Crystal record: Ag9InGeBi (P3m1)

Ag9InGeBi was derived from Ag9InSnBi (P3m1; itself made from Ag3In by substitution) by replacing Sn by Ge.

The DFT code relaxed the cell in PBE, with the DFT code's soft PAW datasets, plane waves to 420 eV, Gaussian smearing of 0.1 eV. A copy was also relaxed with the machine-learned potential PET-OMAD-S.

Computing times, on virtual CPUs of a shared Intel Xeon (Granite Rapids) server
Method | k-points | One run
PBE | 6×6×4 | 4.1 min on 1 CPU
PET-OMAD-S | n/a | under 1 s on 1 CPU
One run is the wall time to compute the 12-atom cell from scratch, at fixed geometry with those k-points, plus any analysis of its bands, orbitals and charges, which differs between methods.

The density of states is a broadened average over interpolated bands, and can be 20% or more from the value at the Fermi level itself.

Method | Formation energy (eV/atom) | Volume per atom (Å³) | Bulk modulus (GPa) | Density of states within 0.4 eV of E_F (states/eV per atom)
PBE | 0.051 | 19.42 | n/a | 0.33
PET-OMAD-S | 0.039 | 18.14 | 90 | n/a

It has no band gap in PBE, and the states at the Fermi level are mainly In p, Ag s and Ge p.

At 0 K, PET-OMAD-S finds no imaginary vibration in a supercell of 48 atoms. In PBE it is unstable against its elements.

The crystal is trigonal (P3m1). Its primitive cell in fractional coordinates:
a, b, c = 6.05, 6.05, 7.351 Å; α, β, γ = 90°, 90°, 120°
Ag 0.5046 0.4954 0.0122
Ag 0.3362 0.1681 0.6608
Ag 0.5046 0.0091 0.0122
Ag 0.8319 0.1681 0.6608
Ag 0.6723 0.8361 0.3273
Ag 0.8319 0.6638 0.6608
Ag 0.1639 0.8361 0.3273
Ag 0.9909 0.4954 0.0122
Ag 0.1639 0.3277 0.3273
In 0 0 0.9916
Ge 0.6667 0.3333 0.3337
Bi 0.3333 0.6667 0.6738